Relaxed structures: MgZnO2

Hydrostatic pressure was applied to MgZnO2. The atoms and the lattice relaxed at each pressure.

MgZnO2 (P3m1), at 2.5 GPa, relaxed in PBEsol (VASP):
{"group": "P3m1", "cell": {"a": 3.251, "c": 5.089}, "sites": [["Mg", "1a", 0, 0, 0.9928], ["O", "1a", 0, 0, 0.3813], ["O", "1b", "1/3", "2/3", 0.8869], ["Zn", "1b", "1/3", "2/3", 0.4996]]}

MgZnO2 (P3m1), at 2.5 GPa, relaxed in PBE (SIESTA):
{"group": "P3m1", "cell": {"a": 3.296, "c": 5.134}, "sites": [["Mg", "1a", 0, 0, 0.9922], ["O", "1a", 0, 0, 0.3817], ["O", "1b", "1/3", "2/3", 0.888], ["Zn", "1b", "1/3", "2/3", 0.4988]]}

MgZnO2 (P3m1), at 5 GPa, relaxed in PBEsol (VASP):
{"group": "P3m1", "cell": {"a": 3.237, "c": 5.046}, "sites": [["Mg", "1a", 0, 0, 0.9922], ["O", "1a", 0, 0, 0.3817], ["O", "1b", "1/3", "2/3", 0.8878], ["Zn", "1b", "1/3", "2/3", 0.4988]]}

MgZnO2 (P3m1), at 5 GPa, relaxed in PBE (SIESTA):
{"group": "P3m1", "cell": {"a": 3.284, "c": 5.076}, "sites": [["Mg", "1a", 0, 0, 0.9911], ["O", "1a", 0, 0, 0.3827], ["O", "1b", "1/3", "2/3", 0.8894], ["Zn", "1b", "1/3", "2/3", 0.4974]]}

MgZnO2 (P3m1), at 10 GPa, relaxed in PBEsol (VASP):
{"group": "P3m1", "cell": {"a": 3.217, "c": 4.948}, "sites": [["Mg", "1a", 0, 0, 0.99], ["O", "1a", 0, 0, 0.3838], ["O", "1b", "1/3", "2/3", 0.8905], ["Zn", "1b", "1/3", "2/3", 0.4963]]}

MgZnO2 (P3m1), at 10 GPa, relaxed in PBE (SIESTA):
{"group": "P3m1", "cell": {"a": 3.275, "c": 4.919}, "sites": [["Mg", "1a", 0, 0, 0.9861], ["O", "1a", 0, 0, 0.3874], ["O", "1b", "1/3", "2/3", 0.895], ["Zn", "1b", "1/3", "2/3", 0.4922]]}
